Relaxed structures: RhPt2CuAl8

In RhPt2CuAl8, one Pt atom in 4 (next to 8 Al and 2 Cu) was replaced by Ni, Pd or Ag. All runs used one cell of 24 atoms, in which the atoms and the lattice relaxed.

RhPt2CuAl8 (P422), relaxed in r2SCAN (VASP):
{"group": "P422", "cell": {"a": 5.994, "c": 5.195}, "sites": [["Al", "8p", 0.1606, 0.334, 0.7518], ["Cu", "1d", 0.5, 0.5, 0.5], ["Pt", "1b", 0, 0, 0.5], ["Pt", "1c", 0.5, 0.5, 0], ["Rh", "1a", 0, 0, 0]]}

Ni substituting for Pt (next to 8 Al and 2 Cu) in RhPt2CuAl8 (P422), 1 in 4, relaxed in r2SCAN (VASP):
{"group": "I422", "cell": {"a": 8.365, "c": 10.492}, "sites": [["Al", "16k", 0.0783, 0.2455, 0.8804], ["Al", "16k", 0.0842, 0.2514, 0.3742], ["Cu", "4e", 0, 0, 0.2457], ["Ni", "2a", 0, 0, 0], ["Pt", "2b", 0, 0, 0.5], ["Pt", "4d", 0, 0.5, 0.25], ["Rh", "4c", 0, 0.5, 0]]}

Ni substituting for Pt (next to 8 Al and 2 Cu) in RhPt2CuAl8 (P422), 1 in 4, relaxed in PBEsol (VASP):
{"group": "I422", "cell": {"a": 8.405, "c": 10.39}, "sites": [["Al", "16k", 0.0822, 0.2468, 0.8801], ["Al", "16k", 0.0869, 0.2518, 0.3749], ["Cu", "4e", 0, 0, 0.2449], ["Ni", "2a", 0, 0, 0], ["Pt", "2b", 0, 0, 0.5], ["Pt", "4d", 0, 0.5, 0.25], ["Rh", "4c", 0, 0.5, 0]]}

Pd substituting for Pt (next to 8 Al and 2 Cu) in RhPt2CuAl8 (P422), 1 in 4, relaxed in r2SCAN (VASP):
{"group": "I422", "cell": {"a": 8.465, "c": 10.418}, "sites": [["Al", "16k", 0.0854, 0.2525, 0.8747], ["Al", "16k", 0.0863, 0.2524, 0.3761], ["Cu", "4e", 0, 0, 0.2491], ["Pd", "2a", 0, 0, 0], ["Pt", "2b", 0, 0, 0.5], ["Pt", "4d", 0, 0.5, 0.25], ["Rh", "4c", 0, 0.5, 0]]}

Pd substituting for Pt (next to 8 Al and 2 Cu) in RhPt2CuAl8 (P422), 1 in 4, relaxed in PBEsol (VASP):
{"group": "I422", "cell": {"a": 8.478, "c": 10.381}, "sites": [["Al", "16k", 0.0867, 0.2527, 0.8752], ["Al", "16k", 0.0875, 0.2526, 0.3764], ["Cu", "4e", 0, 0, 0.249], ["Pd", "2a", 0, 0, 0], ["Pt", "2b", 0, 0, 0.5], ["Pt", "4d", 0, 0.5, 0.25], ["Rh", "4c", 0, 0.5, 0]]}

Ag substituting for Pt (next to 8 Al and 2 Cu) in RhPt2CuAl8 (P422), 1 in 4, relaxed in r2SCAN (VASP):
{"group": "I422", "cell": {"a": 8.507, "c": 10.444}, "sites": [["Ag", "2a", 0, 0, 0], ["Al", "16k", 0.0859, 0.252, 0.3768], ["Al", "16k", 0.09, 0.2573, 0.8714], ["Cu", "4e", 0, 0, 0.2479], ["Pt", "2b", 0, 0, 0.5], ["Pt", "4d", 0, 0.5, 0.25], ["Rh", "4c", 0, 0.5, 0]]}

Ag substituting for Pt (next to 8 Al and 2 Cu) in RhPt2CuAl8 (P422), 1 in 4, relaxed in PBEsol (VASP):
{"group": "I422", "cell": {"a": 8.519, "c": 10.408}, "sites": [["Ag", "2a", 0, 0, 0], ["Al", "16k", 0.0875, 0.2525, 0.3772], ["Al", "16k", 0.0908, 0.2573, 0.8721], ["Cu", "4e", 0, 0, 0.248], ["Pt", "2b", 0, 0, 0.5], ["Pt", "4d", 0, 0.5, 0.25], ["Rh", "4c", 0, 0.5, 0]]}
